Relaxed structures: PbSe

The amount of Lu in PbSe was varied, by putting it in place of one Pb atom in cells of 32, 16 and 8 atoms. In each cell the atoms and the lattice relaxed.

Lu substituting for Pb in PbSe (Fm-3m), 6.25% Lu, relaxed in r2SCAN:
{"group": "Im-3m", "cell": {"a": 12.316}, "sites": [["Lu", "2a", 0, 0, 0], ["Pb", "6b", 0, 0, 0.5], ["Pb", "24h", 0, 0.2499, 0.2499], ["Se", "8c", 0.25, 0.25, 0.25], ["Se", "12d", 0, 0.25, 0.5], ["Se", "12e", 0, 0, 0.234]]}

Lu substituting for Pb in PbSe (Fm-3m), 6.25% Lu, relaxed in PBEsol:
{"group": "Im-3m", "cell": {"a": 12.166}, "sites": [["Lu", "2a", 0, 0, 0], ["Pb", "6b", 0, 0, 0.5], ["Pb", "24h", 0, 0.2499, 0.2499], ["Se", "8c", 0.25, 0.25, 0.25], ["Se", "12d", 0, 0.25, 0.5], ["Se", "12e", 0, 0, 0.2348]]}

Lu substituting for Pb in PbSe (Fm-3m), 12.5% Lu, relaxed in r2SCAN:
{"group": "Fm-3m", "cell": {"a": 12.279}, "sites": [["Lu", "4a", 0, 0, 0], ["Pb", "4b", 0, 0, 0.5], ["Pb", "24d", 0, 0.25, 0.25], ["Se", "8c", 0.25, 0.25, 0.25], ["Se", "24e", 0, 0, 0.2354]]}

Lu substituting for Pb in PbSe (Fm-3m), 12.5% Lu, relaxed in PBEsol:
{"group": "Fm-3m", "cell": {"a": 12.13}, "sites": [["Lu", "4a", 0, 0, 0], ["Pb", "4b", 0, 0, 0.5], ["Pb", "24d", 0, 0.25, 0.25], ["Se", "8c", 0.25, 0.25, 0.25], ["Se", "24e", 0, 0, 0.2363]]}

Lu substituting for Pb in PbSe (Fm-3m), 25% Lu, relaxed in r2SCAN:
{"group": "Pm-3m", "cell": {"a": 6.072}, "sites": [["Lu", "1a", 0, 0, 0], ["Pb", "3c", 0, 0.5, 0.5], ["Se", "1b", 0.5, 0.5, 0.5], ["Se", "3d", 0, 0, 0.5]]}

Lu substituting for Pb in PbSe (Fm-3m), 25% Lu, relaxed in PBEsol:
{"group": "Pm-3m", "cell": {"a": 6.0}, "sites": [["Lu", "1a", 0, 0, 0], ["Pb", "3c", 0, 0.5, 0.5], ["Se", "1b", 0.5, 0.5, 0.5], ["Se", "3d", 0, 0, 0.5]]}
